Relaxed structures: ZrTiO4

Films of ZrTiO4 with (110) faces were cut to different thicknesses. Each has the bulk's composition, and bare surfaces. Indices refer to the conventional cell of the ordered crystal (Pmc21). The in-plane lattice was held at the bulk's, and all atoms relaxed.

The (110) surface of ZrTiO4 (Pmc21), 3.6 Å film, relaxed in PBE (VASP):
12
Lattice="6.1959 0 0 0 10.2115 0 0 0 15.5416" pbc="T T F"
O 3.097 4.255 6.507
O 0.001 8.944 6.507
Zr 0 0.276 7.771
O 1.55 1.493 7.772
O 4.648 1.494 7.77
Zr 3.098 2.711 7.771
Ti 3.098 5.598 7.771
O 1.548 6.599 7.772
O 4.646 6.6 7.77
Ti 0 7.601 7.771
O 3.099 4.255 9.035
O 6.195 8.944 9.035

The (110) surface of ZrTiO4 (Pmc21), 7.2 Å film, relaxed in PBE (VASP):
24
Lattice="6.1959 0 0 0 10.2115 0 0 0 19.1466" pbc="T T F"
O 3.106 4.284 6.625
O 0.001 8.887 6.622
O 4.64 1.347 7.477
O 1.515 1.376 7.466
Zr 3.088 2.544 7.54
O 1.571 6.467 7.658
O 4.651 6.457 7.664
Ti 0.01 7.456 7.708
Zr 6.188 0.24 7.938
Ti 3.107 5.547 8.004
O 3.094 3.746 9.133
O 0.008 8.6 9.15
O 6.192 0.735 10.014
O 3.106 6.093 9.997
Ti 0.009 9.146 11.142
Zr 3.09 4.241 11.209
Ti 3.108 7.237 11.439
O 1.553 8.235 11.482
O 4.669 8.225 11.488
Zr 6.186 1.937 11.606
O 1.542 3.134 11.669
O 4.613 3.105 11.681
O 0.008 0.198 12.522
O 3.099 5.806 12.524

The (110) surface of ZrTiO4 (Pmc21), 10.8 Å film, relaxed in PBE (VASP):
36
Lattice="6.1959 0 0 0 10.2115 0 0 0 22.7515" pbc="T T F"
O 3.136 4.265 6.623
O 0.054 8.858 6.656
O 4.777 1.335 7.423
Zr 3.194 2.487 7.484
O 1.64 1.284 7.605
O 1.647 6.419 7.666
O 4.714 6.402 7.743
Ti 0.085 7.395 7.709
Zr 0.066 0.185 8.007
Ti 3.173 5.488 8.044
O 3.281 3.68 9.07
O 0.133 8.508 9.156
O 6.047 0.56 10.11
O 3.015 5.967 10.144
O 1.047 3.264 11.093
Zr 2.825 4.064 11.071
Ti 6.141 9.032 11.105
O 4.592 8.1 11.288
O 1.494 8.086 11.464
Ti 3.043 7.155 11.647
Zr 5.923 1.911 11.68
O 4.145 2.71 11.658
O 6.113 0.008 12.608
O 2.949 5.415 12.642
O 3.231 7.679 13.595
O 0.184 2.295 13.681
Ti 0.075 0.487 14.707
Zr 3.164 5.79 14.745
Ti 3.183 8.791 15.043
O 1.616 9.784 15.008
O 4.738 4.691 15.146
O 4.745 9.767 15.086
Zr 0.096 3.488 15.267
O 1.679 4.64 15.328
O 0.038 1.71 16.129
O 3.152 7.329 16.096
